Crystal record: La3In2Ge4 (C2/m)

La3In2Ge4 was modelled from Ba3In2Ge4 (C2/m) by replacing Ba by La.

Method
r2SCAN: meta-GGA DFT (VASP), gave the structure
HSE06: hybrid DFT (VASP), at the r2SCAN geometry
PBEsol: plane-wave DFT (Quantum ESPRESSO), relaxed for itself
PET-OMAD-S: machine-learned potential, relaxed for itself

Computing times, on virtual CPUs of a shared Intel Xeon server
Method | k-points | One run
r2SCAN (VASP) | 7×7×3 | not given
r2SCAN (GPAW) | 7×7×3 | 39 min on 8 CPUs
PBEsol (Quantum ESPRESSO) | 7×7×3 | not given
HSE06 (VASP) | 8×8×4 | not given
PET-OMAD-S | n/a | under 1 s on 1 CPU
One run is the wall time to compute the 9-atom cell from scratch, at fixed geometry with those k-points, plus any analysis of its bands, orbitals and charges, which differs between methods. HSE06 (VASP) takes its exact exchange from every second k-point along each axis.

HSE06 tends to make a metal's bands too wide and its moments too large, so a GGA is often nearer to measurement. The density of states is a broadened average over interpolated bands, and can be 20% or more from the value at the Fermi level itself.

Structure
The crystal is monoclinic (C2/m). Its primitive cell in POSCAR format:
La3In2Ge4
1.0
6.0464 -2.1682 -0.2763
6.0464 2.1682 -0.2763
-3.4235 0 8.8366
Ge In La
4 2 3
Direct
0.0849 0.0849 0.4109
0.9151 0.9151 0.5891
0.2817 0.2817 0.9492
0.7183 0.7183 0.0508
0.3242 0.3242 0.6769
0.6758 0.6758 0.3231
0 0 0
0.3803 0.3803 0.3038
0.6197 0.6197 0.6962

Stability
At 0 K, PET-OMAD-S finds it unstable, with imaginary vibration at the zone centre (down to 29i cm⁻¹).

Properties
Property | Method and value
Formation energy (eV/atom) | r2SCAN gives −0.688, PBEsol gives −0.642, PET-OMAD-S gives −0.618
Volume per atom (Å³) | r2SCAN gives 25.29, PBEsol gives 24.35, PET-OMAD-S gives 24.56
Bulk modulus (GPa) | PET-OMAD-S gives 62
Density of states at E_F (states/eV per atom) | r2SCAN gives 0.43, HSE06 gives 0.34, PBEsol gives 0.43

It has no band gap in r2SCAN. It has none in HSE06 either.